Tetragonal Zn4Ag4Bi3Sb from first principles

This crystal was modelled from MgAgBi (P4/nmm) by replacing 25% of the Bi by Sb in an ordered pattern, then replacing Mg by Zn.

Method
Structure relaxed by PBEsol in a DFT program. Relaxed separately: the hybrid HSE06, the machine-learned potential PET-OMAD-S and r2SCAN.

Computing times, on virtual CPUs of a shared AMD EPYC server
Method | k-points | One run
PBEsol | 6×6×6 | 80 s on 1 CPU
r2SCAN | 6×6×6 | 75 s on 1 CPU
HSE06 | 6×6×6 | 65 s on 12 CPUs
PET-OMAD-S | n/a | under 1 s on 1 CPU
One run is the wall time to compute the 12-atom cell from scratch, at fixed geometry with those k-points, plus any analysis of its bands, orbitals and charges, which differs between methods.

PBEsol: This metal's shear constants change too much with the k-mesh or smearing to give. HSE06 tends to make a metal's bands too wide and its moments too large, so a GGA is often nearer to measurement. The density of states is a broadened average over interpolated bands, and can be 20% or more from the value at the Fermi level itself.

Properties
Property | PBEsol | HSE06 | PET-OMAD-S | r2SCAN
Formation energy (eV/atom) | 0.065 | 0.054 | 0.052 | 0.111
Volume per atom (Å³) | 20.43 | 21.70 | 20.50 | 21.38
Bulk modulus (GPa) | 72 | n/a | 68 | n/a
Density of states within 0.4 eV of E_F (states/eV per atom) | 0.36 | 0.28 | n/a | 0.32
Highest phonon at Γ (cm⁻¹) | 156 | n/a | 155 | 145

It has no band gap in PBEsol. It has none in HSE06 either. The hybrid HISS in a DFT program has no result, as it relaxes the crystal to another structure.

Stability
At 0 K, PBEsol finds no imaginary vibration at the zone centre, though r2SCAN finds it unstable, with imaginary vibration at the zone centre (down to 27i cm⁻¹). In PBEsol it is unstable against its elements.

Structure
The crystal is tetragonal, I4mm (No. 107), with a = 5.914 Å, c = 14.021 Å. Its sites are Zn 2a (0, 0, 0.8786), 2a (0, 0, 0.3714), 4b (0, 1/2, 0.1251); Ag 8c (0.251, 0.251, 0.2490); Sb 2a (0, 0, 0.0880); Bi 2a (0, 0, 0.5812), 4b (0, 1/2, 0.4172).